Relaxed structures: KPtS6I

Biaxial strain was applied to KPtS6I in the (10-10) plane. Positive strain is tensile. Indices refer to the conventional cell of the ordered crystal (P312). The atoms and the rest of the lattice relaxed, so that the only stress is the imposed one.

KPtS6I (P312), -1.5% biaxial strain in the (10-10) plane, relaxed in PBEsol (VASP):
{"group": "C2", "cell": {"a": 6.052, "b": 10.778, "c": 7.285, "beta": 90.0}, "sites": [["I", "2b", 0, 0.9988, 0.5], ["K", "2a", 0, 0.335, 0], ["Pt", "2b", 0, 0.6683, 0.5], ["S", "4c", 0.136, 0.8249, 0.3071], ["S", "4c", 0.1626, 0.5193, 0.3092], ["S", "4c", 0.1917, 0.1548, 0.3057]]}

KPtS6I (P312), -0.75% biaxial strain in the (10-10) plane, relaxed in PBEsol (VASP):
{"group": "C2", "cell": {"a": 6.098, "b": 10.708, "c": 7.34, "beta": 90.0}, "sites": [["I", "2b", 0, 0.9994, 0.5], ["K", "2a", 0, 0.3343, 0], ["Pt", "2b", 0, 0.6674, 0.5], ["S", "4c", 0.137, 0.8247, 0.3087], ["S", "4c", 0.165, 0.5187, 0.3102], ["S", "4c", 0.1928, 0.156, 0.3083]]}

KPtS6I (P312), +0.75% biaxial strain in the (10-10) plane, relaxed in PBEsol (VASP):
{"group": "C2", "cell": {"a": 6.19, "b": 10.575, "c": 7.451, "beta": 90.0}, "sites": [["I", "2b", 0, 0.9995, 0.5], ["K", "2a", 0, 0.6676, 0], ["Pt", "2b", 0, 0.3342, 0.5], ["S", "4c", 0.1396, 0.1759, 0.6877], ["S", "4c", 0.1699, 0.4814, 0.6891], ["S", "4c", 0.1955, 0.842, 0.687]]}

KPtS6I (P312), +1.5% biaxial strain in the (10-10) plane, relaxed in PBEsol (VASP):
{"group": "C2", "cell": {"a": 6.236, "b": 10.509, "c": 7.507, "beta": 90.0}, "sites": [["I", "2b", 0, 0.999, 0.5], ["K", "2a", 0, 0.6687, 0], ["Pt", "2b", 0, 0.3351, 0.5], ["S", "4c", 0.1409, 0.1765, 0.6861], ["S", "4c", 0.1725, 0.4811, 0.6893], ["S", "4c", 0.1968, 0.8411, 0.6847]]}

KPtS6I (P312), +1.5% biaxial strain in the (10-10) plane, other dimensions held, relaxed in PBEsol (VASP):
{"group": "C2", "cell": {"a": 6.236, "b": 10.642, "c": 7.507, "beta": 90.0}, "sites": [["I", "2b", 0, 0.9994, 0.5], ["K", "2a", 0, 0.6677, 0], ["Pt", "2b", 0, 0.3343, 0.5], ["S", "4c", 0.1382, 0.1761, 0.6858], ["S", "4c", 0.1706, 0.4806, 0.6874], ["S", "4c", 0.1965, 0.8426, 0.6851]]}
